Relaxed structures: NbNi

Films of NbNi with (110) faces were cut to different thicknesses. Each has the bulk's composition, and bare surfaces. Indices refer to the conventional cell of the ordered crystal (P4/mmm). On the cubic axes of the simpler crystal in which Ni and Nb aren't told apart, (110) is of the type {100}. The in-plane lattice was held at the bulk's, and all atoms relaxed.

The (110) surface of NbNi (P4/mmm), 3.8 Å film, relaxed in r2SCAN:
4
Lattice="3.8049 0 0 0 3.8395 0 0 0 14.9106" pbc="T T F"
Nb 0 1.92 6.509
Ni 1.902 0 6.769
Ni 1.902 1.92 8.141
Nb 0 0 8.401

The (110) surface of NbNi (P4/mmm), 3.8 Å film, relaxed in PBEsol:
4
Lattice="3.7735 0 0 0 3.8213 0 0 0 14.9106" pbc="T T F"
Nb 0 1.911 6.512
Ni 1.887 0 6.766
Ni 1.887 1.911 8.145
Nb 0 0 8.399

The (110) surface of NbNi (P4/mmm), 5.7 Å film, relaxed in r2SCAN:
6
Lattice="3.8049 0 0 0 3.8395 0 0 0 16.8212" pbc="T T F"
Nb 0 1.92 6.47
Ni 1.902 0 6.679
Nb 0 0 8.411
Ni 1.902 1.92 8.411
Ni 1.902 0 10.142
Nb 0 1.92 10.351

The (110) surface of NbNi (P4/mmm), 5.7 Å film, relaxed in PBEsol:
6
Lattice="3.7735 0 0 0 3.8213 0 0 0 16.8212" pbc="T T F"
Nb 0 1.911 6.498
Ni 1.887 0 6.68
Nb 0 0 8.411
Ni 1.887 1.911 8.411
Ni 1.887 0 10.141
Nb 0 1.911 10.323

The (110) surface of NbNi (P4/mmm), 7.6 Å film, relaxed in r2SCAN:
8
Lattice="3.8049 0 0 0 3.8395 0 0 0 18.7318" pbc="T T F"
Nb 0 1.92 6.458
Ni 1.902 0 6.671
Nb 0 0 8.399
Ni 1.902 1.92 8.355
Nb 0 1.92 10.333
Ni 1.902 0 10.377
Ni 1.902 1.92 12.061
Nb 0 0 12.274

The (110) surface of NbNi (P4/mmm), 7.6 Å film, relaxed in PBEsol:
8
Lattice="3.7735 0 0 0 3.8213 0 0 0 18.7318" pbc="T T F"
Nb 0 1.911 6.487
Ni 1.887 0 6.674
Nb 0 0 8.413
Ni 1.887 1.911 8.351
Nb 0 1.911 10.319
Ni 1.887 0 10.381
Ni 1.887 1.911 12.058
Nb 0 0 12.245

The (110) surface of NbNi (P4/mmm), 9.6 Å film, relaxed in r2SCAN:
10
Lattice="3.8049 0 0 0 3.8395 0 0 0 20.6424" pbc="T T F"
Nb 0 1.92 6.447
Ni 1.902 0 6.664
Nb 0 0 8.374
Ni 1.902 1.92 8.368
Ni 1.902 0 10.321
Nb 0 1.92 10.321
Nb 0 0 12.268
Ni 1.902 1.92 12.274
Ni 1.902 0 13.979
Nb 0 1.92 14.196

The (110) surface of NbNi (P4/mmm), 9.6 Å film, relaxed in PBEsol:
10
Lattice="3.7735 0 0 0 3.8213 0 0 0 20.6424" pbc="T T F"
Nb 0 1.911 6.479
Ni 1.887 0 6.675
Nb 0 0 8.388
Ni 1.887 1.911 8.37
Ni 1.887 0 10.321
Nb 0 1.911 10.321
Nb 0 0 12.254
Ni 1.887 1.911 12.272
Ni 1.887 0 13.967
Nb 0 1.911 14.164
